Relaxed structures: Al3PAs2

In Al3PAs2, every Al atom was replaced by Ga or In. Each began in the structure of Al3PAs2, and the atoms and the lattice relaxed within its symmetry.

In3PAs2 (P3m1), relaxed in LDA (VASP):
{"group": "P3m1", "cell": {"a": 4.221, "c": 20.692}, "sites": [["As", "1a", 0, 0, 0.9595], ["As", "1b", "1/3", "2/3", 0.1292], ["As", "1b", "1/3", "2/3", 0.6202], ["As", "1c", "2/3", "1/3", 0.7898], ["In", "1a", 0, 0, 0.3333], ["In", "1a", 0, 0, 0.8334], ["In", "1b", "1/3", "2/3", 0.0032], ["In", "1b", "1/3", "2/3", 0.4939], ["In", "1c", "2/3", "1/3", 0.1729], ["In", "1c", "2/3", "1/3", 0.6636], ["P", "1a", 0, 0, 0.4558], ["P", "1c", "2/3", "1/3", 0.2951]]}

Ga3PAs2 (P3m1), held on the lattice of Al3PAs2, relaxed in LDA (VASP):
{"group": "P3m1", "cell": {"a": 3.943, "c": 19.327}, "sites": [["As", "1a", 0, 0, 0.9598], ["As", "1b", "1/3", "2/3", 0.1295], ["As", "1b", "1/3", "2/3", 0.6203], ["As", "1c", "2/3", "1/3", 0.79], ["Ga", "1a", 0, 0, 0.3333], ["Ga", "1a", 0, 0, 0.8334], ["Ga", "1b", "1/3", "2/3", 0.0032], ["Ga", "1b", "1/3", "2/3", 0.4937], ["Ga", "1c", "2/3", "1/3", 0.173], ["Ga", "1c", "2/3", "1/3", 0.6636], ["P", "1a", 0, 0, 0.4553], ["P", "1c", "2/3", "1/3", 0.2948]]}
